Relaxed structures: ZnSiO3

In ZnSiO3, one Zn atom in 8 was replaced by V or Ir. All runs used one cell of 40 atoms, in which the atoms and the lattice relaxed.

V substituting for Zn in ZnSiO3 (Ibam), 1 in 8, spin-polarized, relaxed in PBEsol:
{"group": "C2", "cell": {"a": 10.927, "b": 10.814, "c": 10.84, "beta": 119.0}, "sites": [["O", "4c", 0.0713, 0.7143, 0.6779], ["O", "4c", 0.072, 0.7173, 0.1761], ["O", "4c", 0.0723, 0.2149, 0.1769], ["O", "4c", 0.0733, 0.1971, 0.6817], ["O", "4c", 0.1172, 0.3699, 0.381], ["O", "4c", 0.1241, 0.8799, 0.8737], ["O", "4c", 0.1253, 0.8788, 0.3772], ["O", "4c", 0.1314, 0.3709, 0.8709], ["O", "4c", 0.1722, 0.537, 0.0657], ["O", "4c", 0.1769, 0.5415, 0.5729], ["O", "4c", 0.1784, 0.042, 0.0732], ["O", "4c", 0.1912, 0.0366, 0.5826], ["Si", "4c", 0.0006, 0.7986, 0.2504], ["Si", "4c", 0.0036, 0.2901, 0.7492], ["Si", "4c", 0.2436, 0.4549, 0.4983], ["Si", "4c", 0.2497, 0.4562, 0.9972], ["V", "2b", 0, 0.1073, 0.5], ["Zn", "2a", 0, 0.1251, 0], ["Zn", "2a", 0, 0.6281, 0], ["Zn", "2b", 0, 0.6275, 0.5], ["Zn", "4c", 0.2434, 0.6253, 0.2428], ["Zn", "4c", 0.2497, 0.6305, 0.7499]]}
